Crystal record: AgBPbO4 (I-4)

This crystal was built from AgBGeO4 (I-4) by replacing Ge by Pb.

The geometry is from r2SCAN (our DFT code, 500 eV cutoff) under symmetry constraints. Values from the machine-learned potential MACE-MPA-0 and MS-PBEl (VASP) follow a separate relaxation.

Computing times, on virtual CPUs of a shared AMD EPYC server
Method | k-points | One run
r2SCAN (our DFT code) | 11×11×11 | 2.2 min on 1 CPU
r2SCAN (VASP) | 11×11×11 | not given
r2SCAN+rVV10 (VASP) | 11×11×11 | not given
MS-PBEl (VASP) | 11×11×11 | not given
MACE-MPA-0 | n/a | under 1 s on 1 CPU
One run is the wall time to compute the 7-atom cell from scratch, at fixed geometry with those k-points, plus any analysis of its bands, orbitals and charges, which differs between methods.

MS-PBEl is a meta-GGA “made simple”, meant for molecules on metals. The density of states is a broadened average over interpolated bands, and can be 20% or more from the value at the Fermi level itself.

The crystal is tetragonal (I-4). Its primitive cell in JSON:
{"lattice_angstrom": [[-2.6348, 2.6348, 3.5151], [2.6348, -2.6348, 3.5151], [2.6348, 2.6348, -3.5151]], "species": ["B", "O", "O", "O", "O", "Pb", "Ag"], "fractional": [[0.25, 0.75, 0.5], [0.2062, 0.6785, 0.1637], [0.3215, 0.4852, 0.5277], [0.5148, 0.0425, 0.8363], [0.9575, 0.7938, 0.4723], [0.5, 0.5, 0.0], [0.0, 0.0, 0.0]]}

Formation energy (eV/atom): r2SCAN gives −1.263, MACE-MPA-0 gives −1.310, MS-PBEl gives −1.065
Volume per atom (Å³): r2SCAN gives 13.94, MACE-MPA-0 gives 14.59, MS-PBEl gives 14.45
Bulk modulus (GPa): MACE-MPA-0 gives 70
Density of states at E_F (states/eV per atom): r2SCAN gives 0.26, MS-PBEl gives 0.29

It has no band gap in r2SCAN, and the states at the Fermi level are mainly Ag d and O p.

At 0 K, MACE-MPA-0 finds a vibration that is very soft or unstable.